LiP3O8 (C2/m)

This crystal was built from CuAs3O8 (C2/m) by replacing Cu by Li, then replacing As by P.

How was it computed?
Structure relaxed by r2SCAN in the program VASP. Also run on that structure: the hybrid HSE06 (VASP) and RPA@r2SCAN (VASP). Relaxed separately: PBEsol (VASP).

Computing times, on virtual CPUs of a shared Intel Xeon server
Method | k-points | One run
r2SCAN (VASP) | 6×6×4 | 5.6 min on 1 CPU
PBEsol (VASP) | 6×6×4 | 2.3 min on 1 CPU
SCAN (VASP) | 6×6×4 | 6.6 min on 1 CPU
mBEEF (VASP) | 6×6×4 | 5.6 min on 2 CPUs
HSE06 (VASP) | 8×8×6 | 32 min on 16 CPUs
RPA@r2SCAN (VASP) | n/a | 33 min on 16 CPUs
HSE06+BSE (VASP) | 6×6×4 | 19 min on 16 CPUs
One run is the wall time to compute the 12-atom cell from scratch, at fixed geometry with those k-points, plus any analysis of its bands, orbitals and charges, which differs between methods. HSE06 (VASP) takes its exact exchange from every second k-point along each axis. The time of a method with +BSE in its name includes its semilocal bands and screening, but not the run whose gap it borrows. The RPA's time for a cell covers about twenty starts of its program, on the primitive cell and several k-meshes, which count as one run.

A machine-learned potential finds that this structure, once disturbed, distorts and gains at least 7 meV per atom. The formation energy's elemental references include orthorhombic P. The RPA's numerical error is about 5 meV per atom in a crystal with a clear gap and 15 in one without, or at times three times that, so it doesn't resolve smaller differences.

Where are the atoms?
The crystal is monoclinic, C2/m (No. 12), with a = 7.545 Å, b = 4.861 Å, c = 7.313 Å, β = 97.3°. Its sites are O 4i (0.212, 0, 0.462), 4i (0.231, 0, 0.114), 8j (0.047, 0.244, 0.667); Li 2a (0, 0, 0); P 2c (0, 0, 1/2), 4i (0.327, 0, 0.301).

What is known of its stability?
At 0 K, the machine-learned potential SevenNet-0 finds it unstable, with imaginary vibration at the zone centre (down to 106i cm⁻¹).

What does the calculation predict?
Band gap (eV): r2SCAN gives 5.46, HSE06 gives 6.73, PBEsol gives 4.59
Formation energy (eV/atom): r2SCAN gives −2.247, PBEsol gives −2.156, RPA@r2SCAN gives −2.166
Volume per atom (Å³): r2SCAN gives 11.09, PBEsol gives 11.53
Harmonic-mean hole mass (m_e): r2SCAN gives 1.73, PBEsol gives 1.80

In r2SCAN the gap is nearly direct; the valence edge is mainly O p; the conduction edge is mainly P s and O s. Excitons were added by the Bethe-Salpeter equation (HSE06+BSE, in VASP), on r2SCAN bands moved rigidly to the gap of HSE06. In tests, such excitons' binding energies lay 10 to 90% above those of published calculations. The ions are held still. In a polar crystal their screening weakens the real binding, at times severalfold if it is well under 1 eV. The equation's k-mesh and limited bands can put its refractive index 5% off, or 10% near the absorption edge. HSE06's gap is often 1 to 3 eV too narrow in a wide-gap crystal, and about 1 eV in a thin film, which puts the excitons too low by as much, and an index up to 15% too high. In HSE06+BSE, the lowest direct exciton's binding energy is 1.62 eV and the mean refractive index at 589 nm is 1.65. The binding energy counts from the smallest direct gap, and that exciton is dark or weak.